Relaxed structures: Ba2AuIn3

Biaxial strain was applied to Ba2AuIn3 in the (001) plane. Positive strain is tensile. Indices refer to the conventional cell of the ordered crystal (Cm). The atoms and the rest of the lattice relaxed, so that the only stress is the imposed one.

Ba2AuIn3 (Cm), -3% biaxial strain in the (001) plane, relaxed in r2SCAN:
{"group": "Cm", "cell": {"a": 11.553, "b": 4.914, "c": 8.327, "beta": 130.15}, "sites": [["Au", "2a", 0.1145, 0.5, 0.4107], ["Ba", "2a", 0.0114, 0, 0.0164], ["Ba", "2a", 0.4007, 0.5, 0.3914], ["In", "2a", 0.1153, 0.5, 0.7891], ["In", "2a", 0.2814, 0, 0.6014], ["In", "2a", 0.2959, 0, 0.9802]]}

Ba2AuIn3 (Cm), -3% biaxial strain in the (001) plane, relaxed in PBEsol:
{"group": "Cm", "cell": {"a": 11.274, "b": 4.897, "c": 8.193, "beta": 130.4}, "sites": [["Au", "2a", 0.1109, 0.5, 0.4123], ["Ba", "2a", 0.0135, 0, 0.0143], ["Ba", "2a", 0.3953, 0.5, 0.3881], ["In", "2a", 0.1167, 0.5, 0.7851], ["In", "2a", 0.2801, 0, 0.6009], ["In", "2a", 0.3028, 0, 0.9883]]}

Ba2AuIn3 (Cm), -3% biaxial strain in the (001) plane, relaxed in HSE06:
{"group": "Cm", "cell": {"a": 11.565, "b": 4.94, "c": 8.347, "beta": 130.66}, "sites": [["Au", "2a", 0.1151, 0.5, 0.4123], ["Ba", "2a", 0.0092, 0, 0.0123], ["Ba", "2a", 0.4014, 0.5, 0.3922], ["In", "2a", 0.1154, 0.5, 0.7908], ["In", "2a", 0.2809, 0, 0.6], ["In", "2a", 0.2972, 0, 0.9815]]}

Ba2AuIn3 (Cm), -1.5% biaxial strain in the (001) plane, relaxed in r2SCAN:
{"group": "Cm", "cell": {"a": 11.731, "b": 4.99, "c": 8.35, "beta": 131.26}, "sites": [["Au", "2a", 0.1166, 0.5, 0.4119], ["Ba", "2a", 0.0069, 0, 0.0095], ["Ba", "2a", 0.4033, 0.5, 0.3949], ["In", "2a", 0.1155, 0.5, 0.793], ["In", "2a", 0.2801, 0, 0.5981], ["In", "2a", 0.2967, 0, 0.9817]]}

Ba2AuIn3 (Cm), -1.5% biaxial strain in the (001) plane, relaxed in PBEsol:
{"group": "Cm", "cell": {"a": 11.448, "b": 4.973, "c": 8.208, "beta": 131.5}, "sites": [["Au", "2a", 0.1139, 0.5, 0.4159], ["Ba", "2a", 0.0089, 0, 0.0074], ["Ba", "2a", 0.3979, 0.5, 0.3915], ["In", "2a", 0.1167, 0.5, 0.7877], ["In", "2a", 0.2789, 0, 0.5977], ["In", "2a", 0.3028, 0, 0.9888]]}

Ba2AuIn3 (Cm), -1.5% biaxial strain in the (001) plane, relaxed in HSE06:
{"group": "Cm", "cell": {"a": 11.744, "b": 5.017, "c": 8.366, "beta": 131.64}, "sites": [["Au", "2a", 0.1173, 0.5, 0.4129], ["Ba", "2a", 0.0048, 0, 0.0058], ["Ba", "2a", 0.4043, 0.5, 0.3962], ["In", "2a", 0.1158, 0.5, 0.7953], ["In", "2a", 0.2795, 0, 0.5963], ["In", "2a", 0.2976, 0, 0.9826]]}

Ba2AuIn3 (Cm), +1.5% biaxial strain in the (001) plane, relaxed in r2SCAN:
{"group": "Cm", "cell": {"a": 12.087, "b": 5.142, "c": 8.427, "beta": 133.47}, "sites": [["Au", "2a", 0.1208, 0.5, 0.4152], ["Ba", "2a", 0.4064, 0.5, 0.4001], ["Ba", "2a", 0.4996, 0.5, 0.9981], ["In", "2a", 0.1157, 0.5, 0.7974], ["In", "2a", 0.2775, 0, 0.5929], ["In", "2a", 0.2991, 0, 0.9854]]}

Ba2AuIn3 (Cm), +1.5% biaxial strain in the (001) plane, relaxed in PBEsol:
{"group": "Cm", "cell": {"a": 11.796, "b": 5.125, "c": 8.292, "beta": 133.9}, "sites": [["Au", "2a", 0.1197, 0.5, 0.4246], ["Ba", "2a", 0.0031, 0, 0.9975], ["Ba", "2a", 0.3992, 0.5, 0.3945], ["In", "2a", 0.1163, 0.5, 0.788], ["In", "2a", 0.277, 0, 0.5942], ["In", "2a", 0.304, 0, 0.9904]]}

Ba2AuIn3 (Cm), +1.5% biaxial strain in the (001) plane, relaxed in HSE06:
{"group": "Cm", "cell": {"a": 12.101, "b": 5.17, "c": 8.433, "beta": 133.5}, "sites": [["Au", "2a", 0.1206, 0.5, 0.4153], ["Ba", "2a", 0.4074, 0.5, 0.4014], ["Ba", "2a", 0.4984, 0.5, 0.9959], ["In", "2a", 0.116, 0.5, 0.7985], ["In", "2a", 0.277, 0, 0.592], ["In", "2a", 0.2999, 0, 0.9861]]}

Ba2AuIn3 (Cm), +3% biaxial strain in the (001) plane, relaxed in r2SCAN:
{"group": "Cm", "cell": {"a": 12.089, "b": 5.218, "c": 8.464, "beta": 133.6}, "sites": [["Au", "2a", 0.3774, 0, 0.1728], ["Ba", "2a", 0.0029, 0, 0.9996], ["Ba", "2a", 0.0936, 0, 0.5885], ["In", "2a", 0.1992, 0.5, 0.3862], ["In", "2a", 0.2238, 0.5, 0.0392], ["In", "2a", 0.384, 0, 0.5643]]}

Ba2AuIn3 (Cm), +3% biaxial strain in the (001) plane, relaxed in PBEsol:
{"group": "Cm", "cell": {"a": 11.793, "b": 5.2, "c": 8.333, "beta": 134.1}, "sites": [["Au", "2a", 0.3778, 0, 0.1841], ["Ba", "2a", 0.1013, 0, 0.5975], ["Ba", "2a", 0.4988, 0.5, 0.9918], ["In", "2a", 0.1951, 0.5, 0.382], ["In", "2a", 0.2238, 0.5, 0.0413], ["In", "2a", 0.384, 0, 0.5541]]}

Ba2AuIn3 (Cm), +3% biaxial strain in the (001) plane, relaxed in r2SCAN+SOC:
{"group": "Cm", "cell": {"a": 12.028, "b": 5.218, "c": 8.434, "beta": 133.54}, "sites": [["Au", "2a", 0.3782, 0, 0.1788], ["Ba", "2a", 0.0015, 0, 0.9961], ["Ba", "2a", 0.0969, 0, 0.593], ["In", "2a", 0.1963, 0.5, 0.3841], ["In", "2a", 0.2254, 0.5, 0.0422], ["In", "2a", 0.3826, 0, 0.5565]]}

Ba2AuIn3 (Cm), +3% biaxial strain in the (001) plane, relaxed in HSE06:
{"group": "Cm", "cell": {"a": 12.11, "b": 5.246, "c": 8.468, "beta": 133.57}, "sites": [["Au", "2a", 0.3779, 0, 0.1735], ["Ba", "2a", 0.0039, 0, 0.0001], ["Ba", "2a", 0.0923, 0, 0.5872], ["In", "2a", 0.1987, 0.5, 0.3857], ["In", "2a", 0.2239, 0.5, 0.0389], ["In", "2a", 0.384, 0, 0.5654]]}

Ba2AuIn3 (Cm), +3% biaxial strain in the (001) plane, other dimensions held, relaxed in r2SCAN:
{"group": "Cm", "cell": {"a": 12.266, "b": 5.218, "c": 8.501, "beta": 133.23}, "sites": [["Au", "2a", 0.1226, 0.5, 0.4133], ["Ba", "2a", 0.4101, 0.5, 0.4038], ["Ba", "2a", 0.496, 0.5, 0.9951], ["In", "2a", 0.116, 0.5, 0.8015], ["In", "2a", 0.2762, 0, 0.5903], ["In", "2a", 0.2983, 0, 0.9851]]}

Ba2AuIn3 (Cm), +3% biaxial strain in the (001) plane, other dimensions held, relaxed in PBEsol:
{"group": "Cm", "cell": {"a": 11.971, "b": 5.2, "c": 8.357, "beta": 133.52}, "sites": [["Au", "2a", 0.12, 0.5, 0.424], ["Ba", "2a", 0.4029, 0.5, 0.398], ["Ba", "2a", 0.4992, 0.5, 0.9935], ["In", "2a", 0.1174, 0.5, 0.7898], ["In", "2a", 0.2753, 0, 0.5918], ["In", "2a", 0.3044, 0, 0.9921]]}

Ba2AuIn3 (Cm), +3% biaxial strain in the (001) plane, other dimensions held, relaxed in HSE06:
{"group": "Cm", "cell": {"a": 12.28, "b": 5.246, "c": 8.509, "beta": 133.39}, "sites": [["Au", "2a", 0.1218, 0.5, 0.4149], ["Ba", "2a", 0.41, 0.5, 0.404], ["Ba", "2a", 0.4954, 0.5, 0.993], ["In", "2a", 0.1166, 0.5, 0.8007], ["In", "2a", 0.2757, 0, 0.59], ["In", "2a", 0.2998, 0, 0.9866]]}
